Relaxed structures: VNi2

In VNi2, every V atom was replaced by Mn or Mo. Each began in the structure of VNi2, and the atoms and the lattice relaxed within its symmetry.

MnNi2 (I4/mmm), spin-polarized, relaxed in PBE (VASP):
{"group": "I4/mmm", "cell": {"a": 2.638, "c": 10.162}, "sites": [["Mn", "2a", 0, 0, 0], ["Ni", "4e", 0, 0, 0.3319]]}

MnNi2 (I4/mmm), held on the lattice of VNi2, spin-polarized, relaxed in PBE (VASP):
{"group": "I4/mmm", "cell": {"a": 3.015, "c": 7.689}, "sites": [["Mn", "2a", 0, 0, 0], ["Ni", "4e", 0, 0, 0.3355]]}
